Computed properties of K2LiTe3 (Cmcm)

This crystal was modelled from Na2LiS3 (Amm2; itself made from NaS by substitution) by replacing S by Te, then replacing Na by K.

We optimised the atoms and lattice with plane-wave PBEsol in VASP, keeping the symmetry. For comparison we relaxed it with the machine-learned potential PET-OMat-S.

Computing times, on virtual CPUs of a shared server
Method | k-points | One run
PBEsol (VASP) | 6×5×5 | 3.3 min on 4 CPUs
PET-OMat-S | n/a | under 1 s on 1 CPU
One run is the wall time to compute the 12-atom cell from scratch, at fixed geometry with those k-points, plus any analysis of its bands, orbitals and charges, which differs between methods.

A machine-learned potential finds that this structure, once disturbed, distorts and gains at least 38 meV per atom. The density of states is a broadened average over interpolated bands, and can be 20% or more from the value at the Fermi level itself.

The crystal is orthorhombic (Cmcm). Its primitive cell in extended XYZ format, in Å:
12
Lattice="6.1484 0 0 0 -7.467 -4.4788 0 7.467 -4.4788" pbc="T T T"
Li 0 0 -2.651
Li 3.074 0 -6.306
K 0 4.821 -3.006
K 0 -4.821 -3.006
K 3.074 -4.821 -5.952
K 3.074 4.821 -5.952
Te 1.537 0 0
Te 4.611 0 0
Te 1.537 -1.909 -4.479
Te 4.611 -1.909 -4.479
Te 4.611 1.909 -4.479
Te 1.537 1.909 -4.479

Formation energy (eV/atom): PBEsol gives −0.743, PET-OMat-S gives −0.761
Volume per atom (Å³): PBEsol gives 34.27, PET-OMat-S gives 36.51
Density of states within 0.4 eV of E_F (states/eV per atom): PBEsol gives 0.35

It has no band gap in PBEsol, and the states at the Fermi level are mainly Te p.

At 0 K, PET-OMat-S finds it unstable, with imaginary vibration at the zone centre (down to 96i cm⁻¹).